Relaxed structures: MnSe

In MnSe, every Mn atom was replaced by Mg, Ni or Zn. Each began in the structure of MnSe, and the atoms and the lattice relaxed within its symmetry.

MnSe (F-43m), spin-polarized, not the ground state, relaxed in PBEsol (VASP):
{"group": "F-43m", "cell": {"a": 5.816}, "sites": [["Mn", "4a", 0, 0, 0], ["Se", "4c", 0.25, 0.25, 0.25]]}

MnSe (F-43m), spin-polarized, not the ground state, relaxed in LDA (GPAW):
{"group": "F-43m", "cell": {"a": 5.614}, "sites": [["Mn", "4a", 0, 0, 0], ["Se", "4c", 0.25, 0.25, 0.25]]}

MnSe (F-43m), spin-polarized, not the ground state, relaxed in AM05 (SIESTA):
{"group": "F-43m", "cell": {"a": 5.865}, "sites": [["Mn", "4a", 0, 0, 0], ["Se", "4c", 0.25, 0.25, 0.25]]}

NiSe (F-43m), relaxed in r2SCAN (VASP):
{"group": "F-43m", "cell": {"a": 5.283}, "sites": [["Ni", "4a", 0, 0, 0], ["Se", "4c", 0.25, 0.25, 0.25]]}

NiSe (F-43m), relaxed in AM05 (SIESTA):
{"group": "F-43m", "cell": {"a": 5.296}, "sites": [["Ni", "4a", 0, 0, 0], ["Se", "4c", 0.25, 0.25, 0.25]]}

ZnSe (F-43m), held on the lattice of MnSe, relaxed in PBEsol (VASP):
{"group": "F-43m", "cell": {"a": 5.816}, "sites": [["Se", "4c", 0.25, 0.25, 0.25], ["Zn", "4a", 0, 0, 0]]}

ZnSe (F-43m), held on the lattice of MnSe, relaxed in r2SCAN (VASP):
{"group": "F-43m", "cell": {"a": 5.925}, "sites": [["Se", "4c", 0.25, 0.25, 0.25], ["Zn", "4a", 0, 0, 0]]}

ZnSe (F-43m), held on the lattice of MnSe, relaxed in AM05 (SIESTA):
{"group": "F-43m", "cell": {"a": 5.865}, "sites": [["Se", "4c", 0.25, 0.25, 0.25], ["Zn", "4a", 0, 0, 0]]}
